Relaxed structures: AgAlSe2

In AgAlSe2, a fraction x of the Al atoms was replaced by Ga. Every composition used one cell of 12 atoms with 3 of these sites, and the atoms and the lattice relaxed.

AgAlSe2 (P-4m2), relaxed in vdW-DF3-opt1 (Quantum ESPRESSO):
{"group": "P-4m2", "cell": {"a": 3.946, "c": 6.247}, "sites": [["Ag", "1a", 0, 0, 0], ["Al", "1c", 0.5, 0.5, 0.5], ["Se", "2g", 0, 0.5, 0.2753]]}

AgAlSe2 (started in P-4m2), relaxed in r2SCAN0 (our DFT code):
{"group": "C2", "cell": {"a": 5.548, "b": 5.551, "c": 6.346, "beta": 90.01}, "sites": [["Ag", "2a", 0, 0.9995, 0], ["Al", "2b", 0, 0.5003, 0.5], ["Se", "4c", 0.2498, 0.2501, 0.2818]]}

Ag3Al2GaSe6 (C2), relaxed in PBEsol (our DFT code):
{"group": "C2", "cell": {"a": 13.576, "b": 5.586, "c": 8.335, "beta": 113.62}, "sites": [["Ag", "2b", 0, 0.3347, 0.5], ["Ag", "4c", 0.1667, 0.8324, 0.8317], ["Al", "4c", 0.1669, 0.8337, 0.3333], ["Ga", "2a", 0, 0.3331, 0], ["Se", "4c", 0.0079, 0.5851, 0.2437], ["Se", "4c", 0.1599, 0.081, 0.0905], ["Se", "4c", 0.1743, 0.0839, 0.5748]]}

Ag3Al2GaSe6 (C2), relaxed in LDA (VASP):
{"group": "C2", "cell": {"a": 13.383, "b": 5.555, "c": 8.242, "beta": 113.09}, "sites": [["Ag", "2b", 0, 0.3343, 0.5], ["Ag", "4c", 0.1668, 0.8325, 0.8321], ["Al", "4c", 0.1667, 0.8336, 0.333], ["Ga", "2a", 0, 0.3332, 0], ["Se", "4c", 0.007, 0.5845, 0.244], ["Se", "4c", 0.1603, 0.0818, 0.0896], ["Se", "4c", 0.1737, 0.0838, 0.5756]]}

Ag3Al2GaSe6 (C2), relaxed in vdW-DF3-opt1 (Quantum ESPRESSO):
{"group": "C2", "cell": {"a": 13.698, "b": 5.588, "c": 8.385, "beta": 114.12}, "sites": [["Ag", "2b", 0, 0.334, 0.5], ["Ag", "4c", 0.1667, 0.8323, 0.8315], ["Al", "4c", 0.1669, 0.8338, 0.3334], ["Ga", "2a", 0, 0.3333, 0], ["Se", "4c", 0.0085, 0.5857, 0.2438], ["Se", "4c", 0.1595, 0.0805, 0.0911], ["Se", "4c", 0.1749, 0.084, 0.5743]]}

Ag3Al2GaSe6 (C2), relaxed in r2SCAN0 (our DFT code):
{"group": "C2", "cell": {"a": 13.872, "b": 5.552, "c": 8.441, "beta": 115.31}, "sites": [["Ag", "2b", 0, 0.3338, 0.5], ["Ag", "4c", 0.1667, 0.8341, 0.8325], ["Al", "4c", 0.1668, 0.833, 0.3335], ["Ga", "2a", 0, 0.3329, 0], ["Se", "4c", 0.0104, 0.5847, 0.2407], ["Se", "4c", 0.1572, 0.0814, 0.0941], ["Se", "4c", 0.1771, 0.0834, 0.5722]]}

Ag3AlGa2Se6 (C2), relaxed in PBEsol (our DFT code):
{"group": "C2", "cell": {"a": 13.585, "b": 5.593, "c": 8.343, "beta": 113.58}, "sites": [["Ag", "2b", 0, 0.3315, 0.5], ["Ag", "4c", 0.1666, 0.8338, 0.8351], ["Al", "2a", 0, 0.334, 0], ["Ga", "4c", 0.1665, 0.8334, 0.3335], ["Se", "4c", 0.0066, 0.5815, 0.2422], ["Se", "4c", 0.1591, 0.0859, 0.0903], ["Se", "4c", 0.1735, 0.0827, 0.5778]]}

AgGaSe2 (C2), relaxed in r2SCAN (our DFT code):
{"group": "C2", "cell": {"a": 5.591, "b": 5.591, "c": 6.355, "beta": 90.01}, "sites": [["Ag", "2a", 0, 0.9999, 0], ["Ga", "2b", 0, 0.5, 0.5], ["Se", "4c", 0.25, 0.25, 0.2755]]}

AgGaSe2 (C2), relaxed in PBEsol (our DFT code):
{"group": "C2", "cell": {"a": 5.605, "b": 5.605, "c": 6.188, "beta": 90.0}, "sites": [["Ag", "2a", 0, 0.9998, 0], ["Ga", "2b", 0, 0.5001, 0.5], ["Se", "4c", 0.2499, 0.25, 0.2693]]}

AgGaSe2 (C2), relaxed in LDA (VASP):
{"group": "C2", "cell": {"a": 5.563, "b": 5.563, "c": 6.096, "beta": 90.0}, "sites": [["Ag", "2a", 0, 0.9998, 0], ["Ga", "2b", 0, 0.5001, 0.5], ["Se", "4c", 0.2499, 0.25, 0.2678]]}

AgGaSe2 (C2), relaxed in r2SCAN0 (our DFT code):
{"group": "C2", "cell": {"a": 5.557, "b": 5.561, "c": 6.372, "beta": 90.04}, "sites": [["Ag", "2a", 0, 0.9991, 0], ["Ga", "2b", 0, 0.5004, 0.5], ["Se", "4c", 0.2497, 0.2502, 0.2784]]}
